Relaxed structures from a DFT study of P on O's site in Cu2O (Pn-3m)

They can include metastable forms and reference structures, such as a clean host or a free molecule. Learned potentials proposed many of the starting structures, and made any amorphous part.

A periodic cell (36 Cu, 17 O and 1 P atoms, charge +1), relaxed in DD-RSH-CAM:
54
Lattice="0 -4.2466 -8.4931 -8.4931 0 4.2466 -4.2466 8.4931 0" pbc="T T T"
O -3.168 1.235 -7.482
Cu -4.185 -2.062 -6.513
Cu -4.22 2.286 -6.421
Cu -6.314 4.288 -6.376
Cu -2.257 0.139 -6.32
O -5.29 -0.95 -5.571
O -9.404 3.243 -5.288
O -5.289 3.232 -5.284
O -1.359 -0.854 -5.069
Cu -6.404 -2.072 -4.553
Cu -8.468 -0.047 -4.328
Cu -4.338 -0.026 -4.308
Cu -6.354 2.131 -4.271
Cu -10.543 2.249 -4.261
Cu -8.367 4.268 -4.186
Cu -4.237 4.293 -4.202
Cu -2.143 1.887 -4.056
Cu -2.299 -2.003 -4.006
O -7.36 0.958 -3.276
O -3.342 0.902 -3.075
O -7.526 5.34 -2.994
P -7.229 -3.073 -2.797
Cu -9.246 5.958 -2.31
Cu -6.381 -0.169 -2.207
Cu -8.358 1.891 -2.06
Cu -4.287 2.102 -2.09
Cu -4.255 6.435 -2.079
Cu -2.174 -0.05 -2.032
Cu -6.372 4.305 -2.038
Cu -8.731 -1.939 -1.813
Cu -10.512 3.765 -1.83
O -5.291 -1.084 -1.072
O -5.248 3.25 -1.057
O -5.21 7.559 -0.983
O -9.35 2.756 -0.79
Cu -4.178 -0.044 -0.054
Cu -6.348 6.479 -0.053
Cu -6.276 2.133 -0.021
Cu -2.064 2.111 -0.048
Cu -8.444 4.125 0.028
Cu -4.188 4.355 -0.037
Cu -8.53 0.042 0.109
Cu -10.63 6.436 0.054
O -7.478 5.412 0.903
O -3.119 1.053 1.017
O -7.304 1.05 1.057
O -11.69 5.371 1.119
Cu -6.368 4.379 1.928
Cu -8.415 2.149 2.043
Cu -6.194 0.027 2.091
Cu -10.617 4.266 2.108
Cu -8.447 6.435 2.06
O -9.533 3.165 3.098
Cu -8.131 0.284 3.873

A periodic cell (36 Cu, 17 O and 1 P atoms, charge -1), relaxed in DD-RSH-CAM:
54
Lattice="0 -4.2466 -8.4931 -8.4931 0 4.2466 -4.2466 8.4931 0" pbc="T T T"
O -3.179 1.152 -7.528
Cu -4.154 -2.049 -6.484
Cu -4.224 2.197 -6.421
Cu -2.236 0.125 -6.347
Cu -6.278 4.265 -6.322
O -5.251 -0.897 -5.608
O -9.393 3.203 -5.269
O -5.281 3.16 -5.261
O -1.339 -0.834 -5.08
Cu -6.32 -1.984 -4.527
Cu -8.468 -0.052 -4.292
Cu -4.333 0.029 -4.322
Cu -10.523 2.176 -4.266
Cu -4.203 4.265 -4.26
Cu -6.35 2.086 -4.249
Cu -8.398 4.264 -4.162
Cu -2.298 -2.026 -4.08
Cu -2.142 1.944 -4.082
O -7.373 0.966 -3.235
O -3.354 0.989 -3.107
O -7.509 5.368 -3.009
P -7.281 -3.071 -2.935
Cu -5.041 -2.44 -2.383
Cu -4.206 6.373 -2.19
Cu -6.311 -0.007 -2.077
Cu -2.209 -0.026 -2.108
Cu -8.382 1.919 -2.061
Cu -4.323 2.131 -2.084
Cu -6.405 4.282 -2.069
Cu -10.485 3.873 -1.873
Cu -8.703 -1.905 -1.84
O -5.281 7.435 -1.175
O -5.204 -0.975 -0.985
O -5.329 3.224 -1.039
O -9.374 2.807 -0.823
Cu -4.222 4.305 -0.063
Cu -6.377 6.434 -0.128
Cu -4.135 0.056 0.05
Cu -6.323 2.101 0.026
Cu -2.034 2.141 -0.013
Cu -8.462 4.153 0.012
Cu -10.545 6.466 0.036
Cu -8.525 0.049 0.125
O -7.482 5.413 0.898
O -11.614 5.336 1.025
O -7.327 1.027 1.123
O -3.039 1.09 1.092
Cu -6.37 4.39 1.913
Cu -8.424 2.099 2.136
Cu -10.588 4.263 2.076
Cu -8.431 6.422 2.077
Cu -6.238 0.002 2.182
O -9.54 3.189 3.107
Cu -12.649 8.467 4.157

A periodic cell (36 Cu and 18 O atoms), relaxed in DD-RSH-CAM:
54
Lattice="0 -4.2466 -8.4931 -8.4931 0 4.2466 -4.2466 8.4931 0" pbc="T T T"
O -3.186 1.043 -7.419
Cu -4.261 -2.13 -6.379
Cu -2.132 -0.022 -6.355
Cu -4.25 2.107 -6.363
Cu -6.375 4.235 -6.366
O -5.331 -1.057 -5.341
O -1.079 -1.084 -5.289
O -9.566 3.165 -5.306
O -5.313 3.172 -5.308
Cu -6.377 -2.124 -4.251
Cu -2.151 -2.138 -4.232
Cu -8.502 -0.01 -4.246
Cu -4.282 -0.018 -4.245
Cu -10.622 2.105 -4.237
Cu -6.383 2.118 -4.248
Cu -2.163 2.079 -4.215
Cu -8.519 4.235 -4.239
Cu -4.259 4.23 -4.234
Cu -12.722 4.253 -4.224
O -7.411 -3.184 -3.158
O -3.228 1.023 -3.151
O -7.448 1.064 -3.186
O -7.471 5.307 -3.172
Cu -8.494 -2.138 -2.102
Cu -4.287 -2.123 -2.108
Cu -6.396 -0.001 -2.118
Cu -2.136 -0.014 -2.098
Cu -8.52 2.101 -2.111
Cu -4.279 2.111 -2.107
Cu -10.625 4.217 -2.094
Cu -6.401 4.25 -2.117
Cu -4.247 6.364 -2.106
O -5.332 3.194 -1.06
O -5.344 -1.063 -1.046
O -9.591 3.135 -1.032
O -5.291 7.441 -1.045
Cu -8.506 -0.017 0.011
Cu -4.266 -0.008 0.01
Cu -6.385 2.122 0.001
Cu -2.127 2.107 0.008
Cu -8.523 4.225 -0.001
Cu -4.259 4.242 0.006
Cu -10.641 6.357 0.016
Cu -6.372 6.377 -0.007
O -7.454 5.313 1.032
O -7.435 1.049 1.063
O -3.191 1.049 1.068
O -11.693 5.288 1.082
Cu -6.377 -0.014 2.126
Cu -8.497 2.106 2.126
Cu -10.626 4.225 2.135
Cu -6.395 4.25 2.093
Cu -8.508 6.361 2.112
O -9.558 3.164 3.189

A periodic cell (36 Cu, 17 O and 1 P atoms, charge +1, net moment 2 μB), relaxed in DD-RSH-CAM:
54
Lattice="0 -4.2466 -8.4931 -8.4931 0 4.2466 -4.2466 8.4931 0" pbc="T T T"
O -3.194 1.106 -7.496
Cu -4.166 -2.122 -6.473
Cu -2.201 0.106 -6.352
Cu -4.226 2.174 -6.407
Cu -6.368 4.269 -6.315
O -5.162 -0.962 -5.509
O -9.519 3.183 -5.347
O -5.315 3.196 -5.314
O -1.26 -0.846 -5.125
Cu -6.222 -2.002 -4.392
Cu -8.521 -0.015 -4.29
Cu -4.261 0.06 -4.305
Cu -10.582 2.133 -4.272
Cu -6.39 2.149 -4.289
Cu -8.432 4.249 -4.348
Cu -2.229 -2.06 -4.178
Cu -4.237 4.231 -4.233
Cu -2.116 2.019 -4.105
O -7.42 1.047 -3.287
O -7.473 5.261 -3.191
O -3.318 1.071 -3.119
P -7.356 -3.19 -3.01
Cu -4.305 -2.146 -2.152
Cu -6.378 -0.004 -2.192
Cu -4.245 6.344 -2.189
Cu -2.236 -0.026 -2.147
Cu -8.395 1.998 -2.088
Cu -4.324 2.152 -2.083
Cu -6.396 4.236 -2.127
Cu -8.652 -1.923 -1.904
Cu -10.373 4.027 -1.841
O -5.397 7.349 -1.21
O -5.34 -1.049 -1.076
O -5.34 3.225 -1.037
O -9.334 2.891 -0.822
Cu -6.406 6.338 -0.098
Cu -10.681 6.399 -0.081
Cu -4.289 0.001 -0.004
Cu -6.34 2.124 0.03
Cu -2.108 2.114 -0.018
Cu -4.231 4.277 -0.041
Cu -4.359 8.351 -0.031
Cu -8.516 0.066 0.097
Cu -8.406 4.152 0.09
O -3.133 0.993 1.031
O -11.632 5.321 1.028
O -7.432 5.356 1.033
O -7.372 1.063 1.112
Cu -6.312 4.317 2.032
Cu -6.359 -0.055 2.097
Cu -10.616 4.252 2.12
Cu -8.494 6.376 2.071
Cu -8.454 2.102 2.179
O -9.572 3.173 3.153

A periodic cell (36 Cu, 17 O and 1 P atoms, net moment 1 μB), relaxed in DD-RSH-CAM:
54
Lattice="0 -4.2466 -8.4931 -8.4931 0 4.2466 -4.2466 8.4931 0" pbc="T T T"
O -3.147 1.089 -7.46
Cu -4.123 -2.056 -6.556
Cu -4.173 2.183 -6.395
Cu -6.299 4.255 -6.369
Cu -2.178 0.05 -6.308
O -5.126 -0.816 -5.682
O -9.488 3.117 -5.358
O -5.254 3.202 -5.313
O -1.277 -0.934 -5.058
Cu -6.127 -1.885 -4.541
Cu -8.455 0.008 -4.277
Cu -4.27 0.076 -4.332
Cu -10.544 2.096 -4.268
Cu -6.35 2.17 -4.283
Cu -12.474 4.216 -4.269
Cu -8.491 4.19 -4.277
Cu -4.247 4.244 -4.203
Cu -2.316 -2.077 -4.1
Cu -2.203 1.927 -4.019
O -7.394 1.095 -3.252
O -7.644 5.319 -3.108
P -7.091 -2.967 -2.966
O -3.373 0.951 -3.003
Cu -4.735 -2.263 -2.199
Cu -6.413 0.052 -2.086
Cu -4.358 2.149 -2.056
Cu -6.488 4.294 -2.108
Cu -4.226 6.376 -2.093
Cu -2.16 -0.006 -2.029
Cu -8.441 1.965 -2.048
Cu -10.426 3.96 -1.856
Cu -8.577 -1.899 -1.848
O -5.37 3.291 -1.067
O -5.215 7.504 -1.068
O -5.367 -1.032 -0.995
O -9.455 2.795 -0.784
Cu -6.34 6.462 -0.093
Cu -4.226 -0.001 0.005
Cu -6.343 2.148 -0.006
Cu -2.028 2.111 -0.008
Cu -8.488 4.108 0.039
Cu -4.22 4.306 -0.049
Cu -8.524 0.03 0.142
Cu -10.686 6.407 0.099
O -7.483 5.397 0.845
O -3.082 1.02 1.015
O -7.333 1.063 1.09
O -11.696 5.267 1.139
Cu -6.335 4.41 1.869
Cu -8.475 6.361 2.019
Cu -6.275 -0.015 2.113
Cu -8.386 2.118 2.163
Cu -10.607 4.217 2.161
O -9.495 3.175 3.167
